InSn7 (I-42m)

This crystal was modelled from Sn (I41/amd) by replacing 12.5% of the Sn by Ge in an ordered pattern, then replacing Ge by In.

PBEsol: plane-wave DFT (our DFT code), gave the structure
HSE06: hybrid DFT (our DFT code), relaxed for itself
PET-OMAD-S: machine-learned potential, relaxed for itself
r2SCAN: meta-GGA DFT (our DFT code), relaxed for itself

Computing times, on virtual CPUs of a shared AMD EPYC server
Method | k-points | One run
PBEsol (our DFT code) | 7×7×7 | 75 s on 1 CPU
r2SCAN (our DFT code) | 7×7×7 | 69 s on 1 CPU
HSE06 (our DFT code) | 6×6×6 | 4.1 min on 8 CPUs
PET-OMAD-S | n/a | under 1 s on 1 CPU
One run is the wall time to compute the 8-atom cell from scratch, at fixed geometry with those k-points, plus any analysis of its bands, orbitals and charges, which differs between methods.

PBEsol: This metal's shear constants change too much with the k-mesh or smearing to give. HSE06 tends to make a metal's bands too wide and its moments too large, so a GGA is often nearer to measurement. The density of states is a broadened average over interpolated bands, and can be 20% or more from the value at the Fermi level itself. A review of the runs doubts the density of states from HSE06 (our DFT code), as the k-mesh, or the interpolation on it, may be too coarse.

Property | PBEsol | HSE06 | PET-OMAD-S | r2SCAN
Formation energy (eV/atom) | −0.023 | 0.101 | −0.015 | 0.103
Volume per atom (Å³) | 26.80 | 27.24 | 26.67 | 27.55
Bulk modulus (GPa) | n/a | 53 | n/a | n/a
Density of states at E_F (states/eV per atom) | 0.45 | 0.44 | n/a | 0.42
Highest phonon at Γ (cm⁻¹) | 141 | 147 | 145 | 136

It has no band gap in PBEsol, and the states at the Fermi level are mainly Sn p. It has none in HSE06 either. The tight-binding model GFN1-xTB disagrees on the volume per atom, giving 20.59 Å³. SCAN+rVV10 in the program VASP has no result, as its relaxation didn't settle in 14 steps.

At 0 K, PET-OMAD-S finds almost no stiffness against one strain.

The crystal is tetragonal (I-42m). Its primitive cell in fractional coordinates:
a, b, c = 6.265, 6.635, 6.635 Å; α, β, γ = 77.12°, 118.17°, 118.17°
In 0.625 0.5 0
Sn 0.875 0 0.5
Sn 0.125 0.5 0
Sn 0.375 0 0.5
Sn 0.0051 0.0038 0
Sn 0.2449 0.5 0.4962
Sn 0.5013 0.9962 0
Sn 0.7487 0.5 0.5038